Relaxed structures: Nb3B4

In Nb3B4, one B atom in 20 (3-fold site) was replaced by C or Al. All runs used one cell of 35 atoms, in which the atoms and the lattice relaxed.

Nb3B4 (started in C2/m), relaxed in HSE03:
{"group": "Immm", "cell": {"a": 3.137, "b": 3.287, "c": 14.033}, "sites": [["B", "4i", 0, 0, 0.4357], ["B", "4j", 0, 0.5, 0.1327], ["Nb", "2a", 0, 0, 0], ["Nb", "4j", 0, 0.5, 0.3151]]}

C substituting for B (3-fold site) in Nb3B4 (C2/m), 1 in 20, relaxed in r2SCAN:
35
Lattice="6.2812 -3.3108 0 3.1393 6.6193 0 -4.7103 -1.6542 7.0134" pbc="T T T"
Nb 6.281 -0.001 0.001
B 4.71 -1.652 0.903
B 7.851 1.65 0.903
B 1.568 1.659 0.904
B 4.712 1.65 0.904
B 4.71 4.964 0.855
B 3.141 -1.655 1.843
B 3.139 4.964 1.843
B -0.001 1.655 1.866
B 3.14 1.654 1.861
B 6.281 1.654 1.866
Nb 4.711 -3.311 2.592
Nb 1.57 -0.003 2.585
Nb 4.712 -0.002 2.599
Nb 1.568 3.311 2.599
Nb 4.71 3.312 2.585
Nb -0.002 -1.654 4.418
Nb 3.143 -1.657 4.418
Nb 0.001 1.66 4.437
Nb 3.14 1.654 4.423
Nb -0.002 4.959 4.437
B 1.565 -3.302 5.15
B -1.57 0 5.152
B 1.575 -0.008 5.15
B 4.723 -0.001 5.165
B 1.557 3.31 5.165
B -0.007 -3.307 6.116
B -3.142 0.006 6.114
B 0.002 -0.006 6.114
B 3.148 -0.003 6.116
C 0 3.31 6.12
Nb 1.564 -4.951 7.011
Nb -1.569 -1.641 7.011
Nb -1.571 1.642 7.011
Nb 1.577 1.641 7.011

C substituting for B (3-fold site) in Nb3B4 (C2/m), 1 in 20, relaxed in PBEsol:
35
Lattice="6.2542 -3.2846 0 3.1259 6.567 0 -4.69 -1.6412 6.985" pbc="T T T"
Nb 6.254 -0.001 0.001
B 4.692 -1.64 0.901
B 1.562 1.646 0.901
B 4.691 1.637 0.901
B 7.816 1.638 0.901
B 4.69 4.925 0.856
B 3.128 -1.642 1.841
B 3.125 4.925 1.841
B 0 1.642 1.861
B 3.127 1.641 1.855
B 6.253 1.641 1.861
Nb 4.691 -3.284 2.585
Nb 1.563 -0.003 2.578
Nb 4.692 -0.002 2.591
Nb 1.562 3.285 2.591
Nb 4.69 3.286 2.578
Nb -0.002 -1.641 4.398
Nb 3.129 -1.643 4.398
Nb 0.001 1.65 4.418
Nb 3.127 1.641 4.402
Nb -0.002 4.918 4.418
B 1.56 -3.277 5.127
B -1.563 0 5.129
B 1.567 -0.007 5.127
B 4.704 0 5.142
B 1.549 3.283 5.142
B -0.005 -3.282 6.089
B -3.128 0.007 6.088
B 0.001 -0.007 6.088
B 3.132 -0.002 6.089
C 0 3.284 6.087
Nb 1.561 -4.918 6.982
Nb -1.565 -1.636 6.981
Nb -1.562 1.636 6.981
Nb 1.567 1.634 6.982

C substituting for B (3-fold site) in Nb3B4 (C2/m), 1 in 20, relaxed in HSE06:
35
Lattice="6.2633 -3.2909 0 3.1307 6.5801 0 -4.697 -1.6446 6.9793" pbc="T T T"
Nb 6.263 -0.001 0.001
B 4.697 -1.642 0.9
B 1.564 1.649 0.9
B 4.699 1.641 0.9
B 7.829 1.64 0.9
B 4.697 4.935 0.853
B 3.133 -1.645 1.843
B 3.13 4.934 1.843
B 0 1.645 1.863
B 3.131 1.645 1.857
B 6.263 1.645 1.863
Nb 4.698 -3.291 2.581
Nb 1.566 -0.003 2.573
Nb 4.699 -0.002 2.587
Nb 1.564 3.291 2.587
Nb 4.697 3.293 2.573
Nb -0.002 -1.644 4.396
Nb 3.133 -1.647 4.396
Nb 3.131 1.645 4.4
Nb 0.001 1.654 4.417
Nb -0.002 4.927 4.417
B 1.562 -3.283 5.119
B -1.566 0 5.121
B 1.57 -0.007 5.119
B 4.708 0 5.133
B 1.554 3.29 5.133
B -0.005 -3.288 6.086
B -3.132 0.006 6.084
B 0.001 -0.006 6.084
B 3.137 -0.002 6.086
C 0 3.29 6.088
Nb 1.561 -4.927 6.976
Nb -1.567 -1.636 6.976
Nb -1.565 1.636 6.976
Nb 1.571 1.636 6.976

C substituting for B (3-fold site) in Nb3B4 (C2/m), 1 in 20, relaxed in HSE03:
35
Lattice="6.2641 -3.2936 0 3.131 6.5853 0 -4.6976 -1.6458 6.9835" pbc="T T T"
Nb 6.264 -0.001 0.001
B 4.698 -1.643 0.9
B 4.699 1.642 0.901
B 7.829 1.642 0.9
B 1.564 1.65 0.901
B 4.697 4.939 0.853
B 3.133 -1.646 1.842
B 3.13 4.938 1.842
B 0 1.646 1.863
B 3.132 1.646 1.857
B 6.264 1.646 1.863
Nb 4.698 -3.293 2.582
Nb 1.566 -0.003 2.575
Nb 4.699 -0.002 2.588
Nb 1.564 3.294 2.588
Nb 4.697 3.295 2.575
Nb -0.002 -1.645 4.399
Nb 3.134 -1.648 4.399
Nb 3.132 1.646 4.403
Nb 0.001 1.654 4.42
Nb -0.002 4.931 4.42
B 1.562 -3.286 5.123
B -1.566 0 5.125
B 1.57 -0.007 5.123
B 4.71 0 5.138
B 1.553 3.292 5.138
B -0.005 -3.291 6.089
B -3.133 0.006 6.087
B 0.001 -0.006 6.087
B 3.138 -0.002 6.089
C 0 3.293 6.091
Nb 1.562 -4.93 6.981
Nb -1.567 -1.638 6.98
Nb -1.565 1.638 6.98
Nb 1.571 1.637 6.981

Al substituting for B (3-fold site) in Nb3B4 (C2/m), 1 in 20, relaxed in r2SCAN:
35
Lattice="6.3524 -3.3247 0 3.1766 6.6501 0 -4.7645 -1.6627 7.1293" pbc="T T T"
Nb 6.311 -3.268 0.03
Nb 3.223 0.056 0.032
Nb 3.13 3.269 0.032
Nb 6.394 3.269 0.03
B 4.76 -1.658 0.912
B 1.584 1.663 0.917
B 4.769 1.663 0.917
B 7.945 1.659 0.912
B 4.765 4.988 1.097
B 3.186 -1.664 1.925
B -0.002 1.675 1.877
B 3.176 1.663 1.901
B 6.355 1.651 1.877
B 3.166 4.989 1.925
Nb 4.764 -3.325 2.636
Nb 4.765 -0.001 2.623
Nb 1.588 3.327 2.623
Nb 1.588 0.014 2.652
Nb 4.764 3.311 2.652
Nb -0.006 1.605 4.43
Nb 0.007 5.045 4.43
Nb 0.015 -1.653 4.496
Nb 3.161 -1.672 4.496
Nb 3.176 1.663 4.484
B 4.633 -0.011 5.117
B 1.72 3.336 5.117
B 1.593 -3.328 5.254
B -1.588 0 5.253
B 1.583 0.003 5.254
B 0.01 -3.318 6.205
B -3.18 -0.013 6.212
B 0.004 0.012 6.212
B 3.166 -0.007 6.205
Al 0 3.325 6.211
Nb 1.588 -1.662 7.121

Al substituting for B (3-fold site) in Nb3B4 (C2/m), 1 in 20, relaxed in PBEsol:
35
Lattice="6.3245 -3.3007 0 3.1624 6.6016 0 -4.7434 -1.6504 7.0983" pbc="T T T"
Nb 6.281 -3.246 0.031
Nb 3.21 0.056 0.033
Nb 3.115 3.245 0.033
Nb 6.368 3.246 0.031
B 4.738 -1.645 0.91
B 1.576 1.649 0.916
B 7.912 1.645 0.91
B 4.748 1.652 0.916
B 4.743 4.951 1.093
B 3.173 -1.651 1.919
B 6.327 1.639 1.872
B -0.003 1.662 1.872
B 3.162 1.65 1.895
B 3.151 4.952 1.919
Nb 4.743 -3.301 2.627
Nb 1.581 0.014 2.644
Nb 4.744 -0.001 2.615
Nb 1.58 3.302 2.615
Nb 4.743 3.287 2.644
Nb -0.006 1.592 4.407
Nb 0.006 5.009 4.407
Nb 3.147 -1.662 4.473
Nb 0.015 -1.639 4.473
Nb 3.162 1.65 4.462
B 4.615 -0.012 5.087
B 1.709 3.312 5.087
B 1.584 -3.304 5.229
B -1.581 0 5.228
B 1.578 0.003 5.229
B 0.007 -3.293 6.178
B -3.167 -0.015 6.184
B 0.005 0.015 6.184
B 3.155 -0.008 6.178
Al 0 3.301 6.184
Nb 1.581 -1.65 7.091

Al substituting for B (3-fold site) in Nb3B4 (C2/m), 1 in 20, relaxed in HSE06:
35
Lattice="6.334 -3.307 0 3.1671 6.6141 0 -4.7505 -1.6535 7.0945" pbc="T T T"
Nb 6.293 -3.25 0.03
Nb 3.214 0.056 0.033
Nb 3.12 3.251 0.033
Nb 6.375 3.25 0.03
B 4.747 -1.65 0.908
B 1.58 1.654 0.913
B 4.754 1.653 0.913
B 7.921 1.65 0.908
B 4.751 4.961 1.089
B 3.177 -1.655 1.921
B 6.336 1.641 1.874
B -0.002 1.666 1.874
B 3.167 1.654 1.899
B 3.157 4.962 1.921
Nb 4.751 -3.307 2.624
Nb 1.584 0.013 2.639
Nb 4.751 -0.002 2.611
Nb 1.583 3.309 2.611
Nb 4.75 3.294 2.639
Nb -0.007 1.597 4.407
Nb 0.007 5.017 4.407
Nb 3.152 -1.662 4.474
Nb 0.015 -1.645 4.474
Nb 3.167 1.654 4.462
B 4.623 -0.01 5.087
B 1.711 3.318 5.087
B 1.588 -3.31 5.222
B -1.584 0 5.221
B 1.579 0.003 5.222
B 0.009 -3.3 6.175
B -3.171 -0.013 6.181
B 0.004 0.013 6.181
B 3.158 -0.007 6.175
Al 0 3.307 6.18
Nb 1.584 -1.654 7.086

Al substituting for B (3-fold site) in Nb3B4 (C2/m), 1 in 20, relaxed in HSE03:
35
Lattice="6.335 -3.3096 0 3.1677 6.6195 0 -4.7513 -1.655 7.0988" pbc="T T T"
Nb 6.294 -3.253 0.031
Nb 3.214 0.056 0.033
Nb 3.121 3.254 0.033
Nb 6.377 3.253 0.031
B 4.748 -1.651 0.908
B 1.58 1.655 0.914
B 4.755 1.654 0.914
B 7.923 1.651 0.908
B 4.751 4.965 1.091
B 3.178 -1.657 1.921
B 6.337 1.643 1.874
B -0.002 1.667 1.874
B 3.168 1.655 1.899
B 3.157 4.966 1.921
Nb 4.751 -3.31 2.626
Nb 1.584 0.013 2.641
Nb 4.752 -0.002 2.613
Nb 1.583 3.312 2.613
Nb 4.751 3.297 2.641
Nb -0.006 1.598 4.41
Nb 0.007 5.022 4.41
Nb 3.153 -1.663 4.477
Nb 0.015 -1.646 4.477
Nb 3.168 1.655 4.465
B 4.623 -0.011 5.091
B 1.712 3.32 5.091
B 1.589 -3.313 5.226
B -1.584 0 5.225
B 1.579 0.003 5.226
B 0.009 -3.302 6.178
B -3.172 -0.013 6.184
B 0.004 0.013 6.184
B 3.159 -0.007 6.178
Al 0 3.31 6.184
Nb 1.584 -1.655 7.091
